Crystal record: IrAgCu2Al4 (P3m1)

The starting structure is that of IrAl3 (P6_3/mmc), with 1/2 of the Ir replaced by Ag and 1/3 of the Al replaced by Cu in one ordered arrangement.

The geometry is from r2SCAN (VASP, 500 eV cutoff) under symmetry constraints. Values from PBEsol (GPAW) and the machine-learned potential MACE-MPA-0 follow a separate relaxation.

Computing times, on virtual CPUs of a shared Intel Xeon server
Method | k-points | One run
r2SCAN (VASP) | 11×11×5 | not given
r2SCAN (GPAW) | 11×11×5 | 5.7 min on 2 CPUs
PBEsol (GPAW) | 11×11×5 | 2.4 min on 2 CPUs
MN12-L (VASP) | 11×11×5 | not given
rSCAN (GPAW) | 11×11×5 | 3.3 min on 4 CPUs
HSE06 (VASP) | 10×10×4 | not given
HSEsol (VASP) | 10×10×4 | not given
MACE-MPA-0 | n/a | under 1 s on 1 CPU
One run is the wall time to compute the 8-atom cell from scratch, at fixed geometry with those k-points, plus any analysis of its bands, orbitals and charges, which differs between methods. HSE06 (VASP) takes its exact exchange from every second k-point along each axis. HSEsol (VASP) takes its exact exchange from every second k-point along each axis.

The density of states is a broadened average over interpolated bands, and can be 20% or more from the value at the Fermi level itself. The k-mesh alone can make changes of about 3% in the density of states, so its trend here is hardly resolved.

Property | r2SCAN | PBEsol | MACE-MPA-0
Formation energy (eV/atom) | −0.404 | −0.359 | −0.338
Volume per atom (Å³) | 14.95 | 14.92 | 15.29
Bulk modulus (GPa) | n/a | n/a | 123
Density of states at E_F (states/eV per atom) | 0.22 | 0.23 | n/a

It has no band gap in r2SCAN. It has none in HSE06 or HSEsol either.

At 0 K, MACE-MPA-0 finds no imaginary vibration in a supercell of 32 atoms.

The crystal is trigonal, P3m1 (No. 156), with a = 4.196 Å, c = 7.843 Å. Its sites are Al 1a (0, 0, 0.693), 1c (2/3, 1/3, 0.080), 1c (2/3, 1/3, 0.436), 1b (1/3, 2/3, 0.890); Cu 1a (0, 0, 0.351), 1b (1/3, 2/3, 0.564); Ag 1b (1/3, 2/3, 0.223); Ir 1c (2/3, 1/3, 0.763).